Relaxed structures: U2Co2In

In U2Co2In, one U atom in 12 was replaced by Y, Zr or La. All runs used one cell of 30 atoms, in which the atoms and the lattice relaxed.

U2Co2In (P4/mbm), relaxed in r2SCAN (our DFT code):
{"group": "P4/mbm", "cell": {"a": 7.388, "c": 3.249}, "sites": [["Co", "4g", 0.1317, 0.6317, 0], ["In", "2a", 0, 0, 0], ["U", "4h", 0.1669, 0.3331, 0.5]]}

U2Co2In (P4/mbm), relaxed in r2SCAN+rVV10 (our DFT code):
{"group": "P4/mbm", "cell": {"a": 7.36, "c": 3.233}, "sites": [["Co", "4g", 0.1317, 0.6317, 0], ["In", "2a", 0, 0, 0], ["U", "4h", 0.1669, 0.3331, 0.5]]}

Y substituting for U in U2Co2In (P4/mbm), 1 in 12, relaxed in r2SCAN (our DFT code):
{"group": "Amm2", "cell": {"a": 9.919, "b": 10.325, "c": 10.463}, "sites": [["Co", "2b", 0.5, 0, 0.3801], ["Co", "2b", 0.5, 0, 0.6414], ["Co", "4c", 0.164, 0, 0.355], ["Co", "4c", 0.1812, 0, 0.6064], ["Co", "4e", 0.5, 0.1329, 0.0028], ["Co", "8f", 0.1758, 0.1368, 0.0086], ["In", "4e", 0.5, 0.2481, 0.251], ["In", "8f", 0.1652, 0.2463, 0.7514], ["U", "2a", 0, 0, 0.1624], ["U", "4c", 0.3311, 0, 0.1716], ["U", "4c", 0.3398, 0, 0.8363], ["U", "4d", 0, 0.1692, 0.4992], ["U", "8f", 0.3338, 0.169, 0.5014], ["Y", "2a", 0, 0, 0.8258]]}

Y substituting for U in U2Co2In (P4/mbm), 1 in 12, relaxed in PBEsol (VASP):
{"group": "Amm2", "cell": {"a": 9.841, "b": 10.242, "c": 10.36}, "sites": [["Co", "2b", 0.5, 0, 0.3721], ["Co", "2b", 0.5, 0, 0.6356], ["Co", "4c", 0.163, 0, 0.3594], ["Co", "4c", 0.1806, 0, 0.6131], ["Co", "4e", 0.5, 0.134, 0.0018], ["Co", "8f", 0.1744, 0.1363, 0.0085], ["In", "4e", 0.5, 0.2487, 0.2502], ["In", "8f", 0.1653, 0.2464, 0.7516], ["U", "2a", 0, 0, 0.1617], ["U", "4c", 0.3314, 0, 0.1693], ["U", "4c", 0.3393, 0, 0.837], ["U", "4d", 0, 0.1678, 0.4997], ["U", "8f", 0.3338, 0.1674, 0.5007], ["Y", "2a", 0, 0, 0.8267]]}

Y substituting for U in U2Co2In (P4/mbm), 1 in 12, relaxed in r2SCAN+rVV10 (our DFT code):
{"group": "Amm2", "cell": {"a": 9.87, "b": 10.287, "c": 10.42}, "sites": [["Co", "2b", 0.5, 0, 0.3781], ["Co", "2b", 0.5, 0, 0.6398], ["Co", "4c", 0.1638, 0, 0.3563], ["Co", "4c", 0.1816, 0, 0.6083], ["Co", "4e", 0.5, 0.133, 0.0025], ["Co", "8f", 0.1755, 0.1365, 0.0086], ["In", "4e", 0.5, 0.2482, 0.2507], ["In", "8f", 0.1652, 0.2463, 0.7515], ["U", "2a", 0, 0, 0.1623], ["U", "4c", 0.3313, 0, 0.1714], ["U", "4c", 0.3396, 0, 0.836], ["U", "4d", 0, 0.1689, 0.4994], ["U", "8f", 0.3338, 0.1689, 0.5011], ["Y", "2a", 0, 0, 0.8259]]}

Zr substituting for U in U2Co2In (P4/mbm), 1 in 12, relaxed in r2SCAN (our DFT code):
{"group": "Amm2", "cell": {"a": 9.845, "b": 10.315, "c": 10.426}, "sites": [["Co", "2b", 0.5, 0, 0.3756], ["Co", "2b", 0.5, 0, 0.6381], ["Co", "4c", 0.1661, 0, 0.3609], ["Co", "4c", 0.175, 0, 0.6177], ["Co", "4e", 0.5, 0.133, 0.0024], ["Co", "8f", 0.1675, 0.1336, 0.0048], ["In", "4e", 0.5, 0.2483, 0.2503], ["In", "8f", 0.1628, 0.2444, 0.7515], ["U", "2a", 0, 0, 0.1637], ["U", "4c", 0.3295, 0, 0.1692], ["U", "4c", 0.3367, 0, 0.835], ["U", "4d", 0, 0.1679, 0.4992], ["U", "8f", 0.3328, 0.1691, 0.5006], ["Zr", "2a", 0, 0, 0.8255]]}

Zr substituting for U in U2Co2In (P4/mbm), 1 in 12, relaxed in PBEsol (VASP):
{"group": "Amm2", "cell": {"a": 9.765, "b": 10.237, "c": 10.335}, "sites": [["Co", "2b", 0.5, 0, 0.3695], ["Co", "2b", 0.5, 0, 0.6336], ["Co", "4c", 0.1654, 0, 0.3635], ["Co", "4c", 0.1749, 0, 0.6219], ["Co", "4e", 0.5, 0.1338, 0.0019], ["Co", "8f", 0.1672, 0.1337, 0.0049], ["In", "4e", 0.5, 0.2488, 0.2499], ["In", "8f", 0.163, 0.2449, 0.7516], ["U", "2a", 0, 0, 0.1627], ["U", "4c", 0.3299, 0, 0.1675], ["U", "4c", 0.3366, 0, 0.8361], ["U", "4d", 0, 0.1665, 0.4998], ["U", "8f", 0.3328, 0.1677, 0.5002], ["Zr", "2a", 0, 0, 0.8262]]}

Zr substituting for U in U2Co2In (P4/mbm), 1 in 12, relaxed in r2SCAN+rVV10 (our DFT code):
{"group": "Amm2", "cell": {"a": 9.795, "b": 10.28, "c": 10.387}, "sites": [["Co", "2b", 0.5, 0, 0.3735], ["Co", "2b", 0.5, 0, 0.6363], ["Co", "4c", 0.166, 0, 0.3619], ["Co", "4c", 0.1753, 0, 0.6189], ["Co", "4e", 0.5, 0.1331, 0.0021], ["Co", "8f", 0.1672, 0.1336, 0.0049], ["In", "4e", 0.5, 0.2484, 0.2501], ["In", "8f", 0.1629, 0.2445, 0.7516], ["U", "2a", 0, 0, 0.164], ["U", "4c", 0.3296, 0, 0.169], ["U", "4c", 0.3368, 0, 0.835], ["U", "4d", 0, 0.1677, 0.4995], ["U", "8f", 0.3329, 0.1691, 0.5004], ["Zr", "2a", 0, 0, 0.8255]]}

La substituting for U in U2Co2In (P4/mbm), 1 in 12, relaxed in r2SCAN (our DFT code):
{"group": "Amm2", "cell": {"a": 9.906, "b": 10.409, "c": 10.511}, "sites": [["Co", "2b", 0.5, 0, 0.385], ["Co", "2b", 0.5, 0, 0.6453], ["Co", "4c", 0.1639, 0, 0.3524], ["Co", "4c", 0.1833, 0, 0.6023], ["Co", "4e", 0.5, 0.1319, 0.0025], ["Co", "8f", 0.1813, 0.1389, 0.0095], ["In", "4e", 0.5, 0.249, 0.2519], ["In", "8f", 0.169, 0.2493, 0.2507], ["La", "2a", 0, 0, 0.8262], ["U", "2a", 0, 0, 0.1636], ["U", "4c", 0.3356, 0, 0.172], ["U", "4c", 0.3399, 0, 0.836], ["U", "4d", 0, 0.17, 0.4989], ["U", "8f", 0.3344, 0.1682, 0.5018]]}

La substituting for U in U2Co2In (P4/mbm), 1 in 12, relaxed in PBEsol (VASP):
{"group": "Amm2", "cell": {"a": 9.833, "b": 10.314, "c": 10.394}, "sites": [["Co", "2b", 0.5, 0, 0.3746], ["Co", "2b", 0.5, 0, 0.6374], ["Co", "4c", 0.1629, 0, 0.3583], ["Co", "4c", 0.1831, 0, 0.6109], ["Co", "4e", 0.5, 0.1338, 0.0011], ["Co", "8f", 0.1788, 0.1376, 0.0097], ["In", "4e", 0.5, 0.2492, 0.2506], ["In", "8f", 0.1688, 0.2497, 0.2508], ["La", "2a", 0, 0, 0.827], ["U", "2a", 0, 0, 0.1626], ["U", "4c", 0.3346, 0, 0.1694], ["U", "4c", 0.3399, 0, 0.8368], ["U", "4d", 0, 0.1681, 0.4993], ["U", "8f", 0.3345, 0.1668, 0.5009]]}

La substituting for U in U2Co2In (P4/mbm), 1 in 12, relaxed in r2SCAN+rVV10 (our DFT code):
{"group": "Amm2", "cell": {"a": 9.858, "b": 10.367, "c": 10.464}, "sites": [["Co", "2b", 0.5, 0, 0.3832], ["Co", "2b", 0.5, 0, 0.6436], ["Co", "4c", 0.1632, 0, 0.3541], ["Co", "4c", 0.1834, 0, 0.6046], ["Co", "4e", 0.5, 0.1324, 0.0018], ["Co", "8f", 0.1809, 0.1382, 0.0096], ["In", "4e", 0.5, 0.2491, 0.2515], ["In", "8f", 0.169, 0.2494, 0.2506], ["La", "2a", 0, 0, 0.8261], ["U", "2a", 0, 0, 0.1631], ["U", "4c", 0.3357, 0, 0.1717], ["U", "4c", 0.3397, 0, 0.8359], ["U", "4d", 0, 0.1698, 0.499], ["U", "8f", 0.3343, 0.168, 0.5015]]}
